Relaxed structures: NbN

In NbN, every Nb atom was replaced by Al, Ga or Ta. Each began in the structure of NbN, and the atoms and the lattice relaxed within its symmetry.

AlN (P63mc), held on the lattice of NbN, relaxed in PBE (VASP):
{"group": "P6_3mc", "cell": {"a": 3.187, "c": 6.009}, "sites": [["Al", "2b", "1/3", "2/3", 0.9828], ["N", "2b", "1/3", "2/3", 0.4022]]}
